Relaxed structures: Sc2CuGe2

Films of Sc2CuGe2 with (010) faces were cut to different thicknesses. Each has the bulk's composition, and bare surfaces. Indices refer to the conventional cell of the ordered crystal (C2/m). The in-plane lattice was held at the bulk's, and all atoms relaxed.

Sc2CuGe2 (C2/m), relaxed in PBEsol:
{"group": "C2/m", "cell": {"a": 9.951, "b": 4.027, "c": 9.551, "beta": 117.49}, "sites": [["Cu", "4i", 0.2167, 0.5, 0.3507], ["Ge", "4i", 0.0304, 0.5, 0.8838], ["Ge", "4i", 0.1441, 0.5, 0.5718], ["Sc", "4i", 0.002, 0, 0.3252], ["Sc", "4i", 0.1829, 0, 0.1004]]}

The (010) surface of Sc2CuGe2 (C2/m), 4.0 Å film, relaxed in r2SCAN:
20
Lattice="9.6461 -0.0278 0 -4.6588 8.9064 0 0 0 15.0148" pbc="T T F"
Ge 4.638 1.282 6.144
Ge 0.349 7.596 6.144
Cu 2.273 2.081 6.589
Sc 7.086 2.45 6.573
Sc 3.989 4.08 6.573
Sc 0.998 4.799 6.573
Sc -2.099 6.429 6.573
Cu 2.715 6.797 6.589
Ge 8.442 0.118 6.987
Ge -3.455 8.76 6.987
Ge -1.125 4.307 8.028
Ge 6.113 4.571 8.028
Sc 3.328 0.346 8.442
Sc 0.23 1.976 8.442
Cu 5.044 2.344 8.426
Cu -0.057 6.534 8.426
Sc 4.757 6.903 8.442
Sc 1.66 8.533 8.442
Ge 2.679 3.143 8.871
Ge 2.309 5.736 8.871

The (010) surface of Sc2CuGe2 (C2/m), 4.0 Å film, relaxed in PBEsol:
20
Lattice="9.5506 -0.0031 0 -4.5902 8.8289 0 0 0 15.0148" pbc="T T F"
Ge 4.682 1.314 6.208
Ge 0.279 7.512 6.208
Cu 2.286 2.058 6.56
Sc 7.061 2.572 6.642
Sc -2.101 6.254 6.642
Cu 2.674 6.768 6.56
Sc 3.994 4.128 6.658
Sc 0.966 4.698 6.658
Ge 8.33 0.154 6.769
Ge -3.37 8.672 6.769
Ge -1.074 4.257 8.246
Ge 6.035 4.568 8.246
Sc 3.261 0.284 8.357
Sc 0.194 1.84 8.373
Sc 4.766 6.986 8.373
Sc 1.699 8.542 8.357
Cu 4.969 2.353 8.455
Cu -0.009 6.473 8.455
Ge 2.574 3.098 8.807
Ge 2.386 5.728 8.807

The (010) surface of Sc2CuGe2 (C2/m), 6.0 Å film, relaxed in r2SCAN:
30
Lattice="9.6461 -0.0278 0 -4.6588 8.9064 0 0 0 17.0297" pbc="T T F"
Ge 4.763 1.313 6.213
Ge 0.224 7.566 6.213
Cu 2.395 1.914 6.515
Cu 2.592 6.964 6.515
Ge 8.441 0.144 6.567
Sc 4.138 4.067 6.585
Sc 0.85 4.812 6.585
Ge -3.454 8.735 6.567
Sc 7.144 2.635 6.733
Sc -2.157 6.243 6.733
Sc 3.184 0.097 8.515
Sc 0.103 1.644 8.515
Cu 4.957 2.283 8.515
Ge 2.35 3.167 8.515
Ge -1.03 4.216 8.515
Ge 6.017 4.663 8.515
Ge 2.637 5.712 8.515
Cu 0.03 6.595 8.515
Sc 4.884 7.235 8.515
Sc 1.804 8.782 8.515
Sc 7.144 2.635 10.297
Sc -2.157 6.243 10.297
Sc 4.138 4.067 10.445
Sc 0.85 4.812 10.445
Ge 8.441 0.144 10.462
Cu 2.395 1.914 10.514
Cu 2.592 6.964 10.514
Ge -3.454 8.735 10.462
Ge 4.763 1.313 10.816
Ge 0.224 7.566 10.816

The (010) surface of Sc2CuGe2 (C2/m), 6.0 Å film, relaxed in PBEsol:
30
Lattice="9.5506 -0.0031 0 -4.5902 8.8289 0 0 0 17.0297" pbc="T T F"
Ge 4.738 1.326 6.234
Ge 0.223 7.5 6.234
Cu 2.366 1.917 6.516
Cu 2.595 6.909 6.516
Ge 8.338 0.177 6.589
Sc 4.111 4.076 6.575
Sc 0.85 4.749 6.575
Ge -3.378 8.649 6.589
Sc 7.09 2.661 6.736
Sc -2.129 6.165 6.736
Sc 3.167 0.09 8.515
Sc 0.11 1.634 8.515
Cu 4.9 2.312 8.515
Ge 2.359 3.145 8.515
Ge -0.996 4.188 8.515
Ge 5.957 4.638 8.515
Ge 2.601 5.68 8.515
Cu 0.061 6.514 8.515
Sc 4.85 7.192 8.515
Sc 1.794 8.736 8.515
Sc 7.09 2.661 10.294
Sc -2.129 6.165 10.294
Ge 8.338 0.177 10.441
Ge -3.378 8.649 10.441
Cu 2.366 1.917 10.514
Sc 4.111 4.076 10.455
Sc 0.85 4.749 10.455
Cu 2.595 6.909 10.514
Ge 4.738 1.326 10.796
Ge 0.223 7.5 10.796

The (010) surface of Sc2CuGe2 (C2/m), 8.1 Å film, relaxed in r2SCAN:
40
Lattice="9.6461 -0.0278 0 -4.6588 8.9064 0 0 0 19.0445" pbc="T T F"
Ge 4.788 1.308 6.257
Ge 0.199 7.571 6.257
Cu 2.412 1.882 6.501
Sc 4.152 4.104 6.533
Sc 0.835 4.775 6.533
Cu 2.575 6.997 6.501
Ge 8.439 0.165 6.576
Sc 7.187 2.674 6.639
Sc -2.2 6.204 6.639
Ge -3.452 8.714 6.576
Sc 3.156 0.039 8.514
Cu 4.944 2.396 8.494
Ge 2.434 3.167 8.469
Ge -1.041 4.216 8.464
Ge 6.029 4.663 8.464
Ge 2.554 5.712 8.469
Cu 0.043 6.482 8.494
Sc 1.831 8.84 8.514
Sc 0.116 1.636 8.574
Sc 4.871 7.242 8.574
Sc 7.201 2.789 10.47
Sc 4.161 4.386 10.53
Sc 0.827 4.492 10.53
Sc -2.214 6.09 10.47
Ge 8.358 0.21 10.581
Ge 4.883 1.259 10.576
Cu 2.373 2.029 10.55
Cu 2.615 6.85 10.55
Ge 0.104 7.62 10.576
Ge -3.371 8.669 10.581
Sc 0.129 1.751 12.406
Sc 4.858 7.128 12.406
Sc 3.164 0.322 12.511
Cu 4.904 2.543 12.543
Ge -1.122 4.26 12.468
Ge 6.109 4.618 12.468
Cu 0.083 6.335 12.543
Sc 1.823 8.557 12.511
Ge 2.529 3.118 12.787
Ge 2.458 5.761 12.787

The (010) surface of Sc2CuGe2 (C2/m), 8.1 Å film, relaxed in PBEsol:
40
Lattice="9.5506 -0.0031 0 -4.5902 8.8289 0 0 0 19.0445" pbc="T T F"
Ge 4.751 1.332 6.284
Ge 0.21 7.493 6.284
Cu 2.376 1.9 6.501
Cu 2.585 6.925 6.501
Ge 8.338 0.188 6.587
Sc 4.121 4.131 6.558
Sc 0.84 4.695 6.558
Ge -3.377 8.637 6.587
Sc 7.123 2.699 6.685
Sc -2.163 6.127 6.685
Sc 3.141 0.04 8.498
Cu 4.895 2.414 8.506
Ge 2.426 3.145 8.483
Ge -1.012 4.181 8.504
Ge 5.972 4.645 8.504
Ge 2.535 5.681 8.483
Cu 0.065 6.412 8.506
Sc 1.82 8.786 8.498
Sc 0.122 1.625 8.556
Sc 4.838 7.201 8.556
Ge 8.267 0.231 10.54
Cu 2.36 1.997 10.539
Sc 7.133 2.786 10.488
Sc 4.115 4.372 10.547
Sc 0.845 4.454 10.547
Sc -2.173 6.039 10.488
Cu 2.6 6.828 10.539
Ge -3.307 8.595 10.54
Ge 4.83 1.266 10.562
Ge 0.131 7.559 10.562
Sc 0.132 1.712 12.36
Sc 4.828 7.113 12.36
Sc 3.135 0.28 12.487
Cu 4.88 2.511 12.543
Ge -1.082 4.223 12.458
Ge 6.043 4.603 12.458
Cu 0.08 6.315 12.543
Sc 1.826 8.545 12.487
Ge 2.505 3.079 12.76
Ge 2.456 5.747 12.76
